Relaxed structures: YPdAl

Biaxial strain was applied to YPdAl in the (11-20) plane. Positive strain is tensile. Indices refer to the conventional cell of the ordered crystal (P-62m). The atoms and the rest of the lattice relaxed, so that the only stress is the imposed one.

YPdAl (P-62m), -1% biaxial strain in the (11-20) plane, relaxed in PBE (Quantum ESPRESSO):
{"group": "Amm2", "cell": {"a": 4.02, "b": 12.298, "c": 7.258}, "sites": [["Al", "2a", 0, 0, 0.7626], ["Al", "4d", 0, 0.1191, 0.1182], ["Pd", "2b", 0.5, 0, 0.0019], ["Pd", "4d", 0, 0.1662, 0.5003], ["Y", "2b", 0.5, 0, 0.4146], ["Y", "4e", 0.5, 0.208, 0.792]]}

YPdAl (P-62m), -2% biaxial strain in the (11-20) plane, relaxed in PBE (Quantum ESPRESSO):
{"group": "Amm2", "cell": {"a": 3.979, "b": 12.174, "c": 7.341}, "sites": [["Al", "2a", 0, 0, 0.762], ["Al", "4d", 0, 0.1196, 0.1179], ["Pd", "2b", 0.5, 0, 0.003], ["Pd", "4d", 0, 0.1659, 0.5009], ["Y", "2b", 0.5, 0, 0.4135], ["Y", "4e", 0.5, 0.2082, 0.7919]]}

YPdAl (P-62m), -3% biaxial strain in the (11-20) plane, relaxed in PBE (Quantum ESPRESSO):
{"group": "Amm2", "cell": {"a": 3.938, "b": 12.05, "c": 7.433}, "sites": [["Al", "2a", 0, 0, 0.7609], ["Al", "4d", 0, 0.1201, 0.1177], ["Pd", "2b", 0.5, 0, 0.0036], ["Pd", "4d", 0, 0.1655, 0.502], ["Y", "2b", 0.5, 0, 0.412], ["Y", "4e", 0.5, 0.2084, 0.792]]}

YPdAl (P-62m), -3% biaxial strain in the (11-20) plane, other dimensions held, relaxed in PBE (Quantum ESPRESSO):
{"group": "Amm2", "cell": {"a": 3.938, "b": 12.05, "c": 7.172}, "sites": [["Al", "2a", 0, 0, 0.7619], ["Al", "4d", 0, 0.1197, 0.1187], ["Pd", "2b", 0.5, 0, 0.0024], ["Pd", "4d", 0, 0.1659, 0.5002], ["Y", "2b", 0.5, 0, 0.415], ["Y", "4e", 0.5, 0.2084, 0.7915]]}
